Orthorhombic Ca2Al3Ga5 from first principles

This crystal was built from CaAl4 (I4/mmm) by replacing 62.5% of the Al by Ga in an ordered pattern, then rearranging the Al and Ga atoms into a pattern of space group Amm2.

Our DFT code relaxed the cell in r2SCAN, with our DFT code's soft PAW datasets, plane waves to 500 eV, Gaussian smearing of 0.1 eV. A copy was also relaxed with the machine-learned potential PET-OMAD-S and optPBE-vdW (VASP).

Computing times, on virtual CPUs of a shared Intel Xeon server
Method | k-points | One run
r2SCAN (our DFT code) | 6×5×6 | 2 min on 1 CPU
r2SCAN (GPAW) | 6×5×6 | not given
optPBE-vdW (VASP) | 6×5×6 | not given
r2SCAN+SOC (our DFT code) | 6×5×6 | 3.7 min on 2 CPUs
HSE06 (our DFT code) | 6×5×6 | 2 min on 6 CPUs
HSE12+SOC (our DFT code) | 6×5×6 | 7.8 min on 16 CPUs
PET-OMAD-S | n/a | under 1 s on 1 CPU
One run is the wall time to compute the 10-atom cell from scratch, at fixed geometry with those k-points, plus any analysis of its bands, orbitals and charges, which differs between methods.

optPBE-vdW is a nonlocal van der Waals functional whose exchange was fitted to molecular dimers. The density of states is a broadened average over interpolated bands, and can be 20% or more from the value at the Fermi level itself.

Orthorhombic, Amm2 (No. 38), with a = 6.172 Å, b = 6.171 Å, c = 10.731 Å
Ga 8f (0.254, 0.256, 0.2506), 2b (1/2, 0, 0.8888)
Al 2b (1/2, 0, 0.1199), 2a (0, 0, 0.6166), 2a (0, 0, 0.3792)
Ca 2a (0, 0, 0.9969), 2b (1/2, 0, 0.4961)

Formation energy (eV/atom): r2SCAN gives −0.341, PET-OMAD-S gives −0.304, optPBE-vdW gives −0.327
Volume per atom (Å³): r2SCAN gives 20.44, PET-OMAD-S gives 20.11, optPBE-vdW gives 21.17
Density of states at E_F (states/eV per atom): r2SCAN gives 0.22, optPBE-vdW gives 0.24

It has no band gap in r2SCAN. It has none in HSE06 or HSE12+SOC either.

At 0 K, PET-OMAD-S finds it unstable, with imaginary vibration at the zone centre (down to 33i cm⁻¹). In r2SCAN another ordering, of space group C222, lies 66 meV/atom lower.